Relaxed structures: CoNiF4

In CoNiF4, every Ni atom was replaced by Cr or Pd. Each began in the structure of CoNiF4, and the atoms and the lattice relaxed within its symmetry.

CoNiF4 (Cmmm), spin-polarized, relaxed in PBE (VASP):
{"group": "Cmmm", "cell": {"a": 6.677, "b": 6.684, "c": 3.147}, "sites": [["Co", "2a", 0, 0, 0], ["F", "4g", 0.1959, 0.5, 0], ["F", "4j", 0, 0.198, 0.5], ["Ni", "2c", 0, 0.5, 0.5]]}

CoPdF4 (Cmmm), spin-polarized, relaxed in PBE (VASP):
{"group": "Cmmm", "cell": {"a": 6.982, "b": 7.031, "c": 3.221}, "sites": [["Co", "2a", 0, 0, 0], ["F", "4g", 0.2188, 0.5, 0], ["F", "4j", 0, 0.1836, 0.5], ["Pd", "2c", 0, 0.5, 0.5]]}

CoPdF4 (Cmmm), held on the lattice of CoNiF4, spin-polarized, relaxed in PBE (VASP):
{"group": "Cmmm", "cell": {"a": 6.677, "b": 6.685, "c": 3.147}, "sites": [["Co", "2a", 0, 0, 0], ["F", "4g", 0.2174, 0.5, 0], ["F", "4j", 0, 0.1855, 0.5], ["Pd", "2c", 0, 0.5, 0.5]]}
